Relaxed structures: NiTe2

Films of NiTe2 were cut with (10-10), (11-20) or (10-11) faces. Each has the bulk's composition, and bare surfaces. The in-plane lattice was held at the bulk's, and all atoms relaxed.

The (10-10) surface of NiTe2 (P-3m1), 9.9 Å film, relaxed in PBEsol (VASP):
9
Lattice="3.8277 0 0 0 5.1484 0 0 0 21.8397" pbc="T T F"
Te 0 3.768 6.607
Ni 1.914 4.99 7.675
Te 0 1.296 8.366
Te 1.914 3.859 9.967
Ni 0 0 10.92
Te 1.914 1.29 11.873
Te 0 3.852 13.474
Ni 1.914 0.158 14.165
Te 0 1.38 15.232

The (10-11) surface of NiTe2 (P-3m1), 11.1 Å film, relaxed in PBEsol (VASP):
12
Lattice="6.4154 0 0 -1.1419 3.6534 0 0 0 21.8126" pbc="T T F"
Te 5.006 3.57 6.514
Ni 4.108 1.284 6.925
Te 1.963 2.619 6.906
Te 4.021 1.257 9.412
Ni 1.86 2.586 9.495
Te 0.837 0.262 9.715
Te 1.717 2.542 12.097
Ni 0.695 0.217 12.317
Te 4.949 1.547 12.401
Te 0.592 0.185 14.906
Ni 4.861 1.519 14.887
Te 2.822 2.887 15.299
